Relaxed structures: URhGa5

A uniaxial stress strained URhGa5 along [100]. Positive strain is tensile. Indices refer to the conventional cell of the ordered crystal (P4/mmm). The atoms and the rest of the lattice relaxed, so that the only stress is the imposed one.

URhGa5 (P4/mmm), relaxed in r2SCAN:
{"group": "P4/mmm", "cell": {"a": 4.286, "c": 6.72}, "sites": [["Ga", "1c", 0.5, 0.5, 0], ["Ga", "4i", 0, 0.5, 0.2994], ["Rh", "1b", 0, 0, 0.5], ["U", "1a", 0, 0, 0]]}

URhGa5 (P4/mmm), relaxed in HSE06:
{"group": "P4/mmm", "cell": {"a": 4.311, "c": 6.69}, "sites": [["Ga", "1c", 0.5, 0.5, 0], ["Ga", "4i", 0, 0.5, 0.2994], ["Rh", "1b", 0, 0, 0.5], ["U", "1a", 0, 0, 0]]}

URhGa5 (P4/mmm), +0.8% uniaxial strain along [100], relaxed in r2SCAN:
{"group": "Pmmm", "cell": {"a": 4.285, "b": 4.321, "c": 6.701}, "sites": [["Ga", "1f", 0.5, 0.5, 0], ["Ga", "2r", 0, 0.5, 0.2996], ["Ga", "2s", 0.5, 0, 0.2992], ["Rh", "1c", 0, 0, 0.5], ["U", "1a", 0, 0, 0]]}

URhGa5 (P4/mmm), +0.8% uniaxial strain along [100], relaxed in PBEsol:
{"group": "Pmmm", "cell": {"a": 4.258, "b": 4.293, "c": 6.668}, "sites": [["Ga", "1f", 0.5, 0.5, 0], ["Ga", "2r", 0, 0.5, 0.298], ["Ga", "2s", 0.5, 0, 0.2975], ["Rh", "1c", 0, 0, 0.5], ["U", "1a", 0, 0, 0]]}

URhGa5 (P4/mmm), +0.8% uniaxial strain along [100], relaxed in HSE06:
{"group": "Pmmm", "cell": {"a": 4.299, "b": 4.346, "c": 6.678}, "sites": [["Ga", "1f", 0.5, 0.5, 0], ["Ga", "2r", 0, 0.5, 0.3], ["Ga", "2s", 0.5, 0, 0.2988], ["Rh", "1c", 0, 0, 0.5], ["U", "1a", 0, 0, 0]]}

URhGa5 (P4/mmm), +1.6% uniaxial strain along [100], relaxed in r2SCAN:
{"group": "Pmmm", "cell": {"a": 4.284, "b": 4.355, "c": 6.682}, "sites": [["Ga", "1f", 0.5, 0.5, 0], ["Ga", "2r", 0, 0.5, 0.2999], ["Ga", "2s", 0.5, 0, 0.299], ["Rh", "1c", 0, 0, 0.5], ["U", "1a", 0, 0, 0]]}

URhGa5 (P4/mmm), +1.6% uniaxial strain along [100], relaxed in PBEsol:
{"group": "Pmmm", "cell": {"a": 4.257, "b": 4.328, "c": 6.649}, "sites": [["Ga", "1f", 0.5, 0.5, 0], ["Ga", "2r", 0, 0.5, 0.2982], ["Ga", "2s", 0.5, 0, 0.2973], ["Rh", "1c", 0, 0, 0.5], ["U", "1a", 0, 0, 0]]}

URhGa5 (P4/mmm), +1.6% uniaxial strain along [100], relaxed in HSE06:
{"group": "Pmmm", "cell": {"a": 4.296, "b": 4.38, "c": 6.663}, "sites": [["Ga", "1f", 0.5, 0.5, 0], ["Ga", "2r", 0, 0.5, 0.3003], ["Ga", "2s", 0.5, 0, 0.2986], ["Rh", "1c", 0, 0, 0.5], ["U", "1a", 0, 0, 0]]}

URhGa5 (P4/mmm), +2.4% uniaxial strain along [100], relaxed in r2SCAN:
{"group": "Pmmm", "cell": {"a": 4.283, "b": 4.389, "c": 6.665}, "sites": [["Ga", "1f", 0.5, 0.5, 0], ["Ga", "2r", 0, 0.5, 0.3], ["Ga", "2s", 0.5, 0, 0.2989], ["Rh", "1c", 0, 0, 0.5], ["U", "1a", 0, 0, 0]]}

URhGa5 (P4/mmm), +2.4% uniaxial strain along [100], relaxed in PBEsol:
{"group": "Pmmm", "cell": {"a": 4.256, "b": 4.362, "c": 6.631}, "sites": [["Ga", "1f", 0.5, 0.5, 0], ["Ga", "2r", 0, 0.5, 0.2985], ["Ga", "2s", 0.5, 0, 0.2972], ["Rh", "1c", 0, 0, 0.5], ["U", "1a", 0, 0, 0]]}

URhGa5 (P4/mmm), +2.4% uniaxial strain along [100], relaxed in HSE06:
{"group": "Pmmm", "cell": {"a": 4.295, "b": 4.414, "c": 6.647}, "sites": [["Ga", "1f", 0.5, 0.5, 0], ["Ga", "2r", 0, 0.5, 0.3005], ["Ga", "2s", 0.5, 0, 0.2984], ["Rh", "1c", 0, 0, 0.5], ["U", "1a", 0, 0, 0]]}

URhGa5 (P4/mmm), +2.4% uniaxial strain along [100], other dimensions held, relaxed in r2SCAN:
{"group": "Pmmm", "cell": {"a": 4.286, "b": 4.389, "c": 6.72}, "sites": [["Ga", "1f", 0.5, 0.5, 0], ["Ga", "2r", 0, 0.5, 0.3004], ["Ga", "2s", 0.5, 0, 0.2993], ["Rh", "1c", 0, 0, 0.5], ["U", "1a", 0, 0, 0]]}

URhGa5 (P4/mmm), +2.4% uniaxial strain along [100], other dimensions held, relaxed in PBEsol:
{"group": "Pmmm", "cell": {"a": 4.259, "b": 4.362, "c": 6.688}, "sites": [["Ga", "1f", 0.5, 0.5, 0], ["Ga", "2r", 0, 0.5, 0.2987], ["Ga", "2s", 0.5, 0, 0.2975], ["Rh", "1c", 0, 0, 0.5], ["U", "1a", 0, 0, 0]]}

URhGa5 (P4/mmm), +2.4% uniaxial strain along [100], other dimensions held, relaxed in HSE06:
{"group": "Pmmm", "cell": {"a": 4.311, "b": 4.414, "c": 6.69}, "sites": [["Ga", "1f", 0.5, 0.5, 0], ["Ga", "2r", 0, 0.5, 0.3008], ["Ga", "2s", 0.5, 0, 0.2989], ["Rh", "1c", 0, 0, 0.5], ["U", "1a", 0, 0, 0]]}
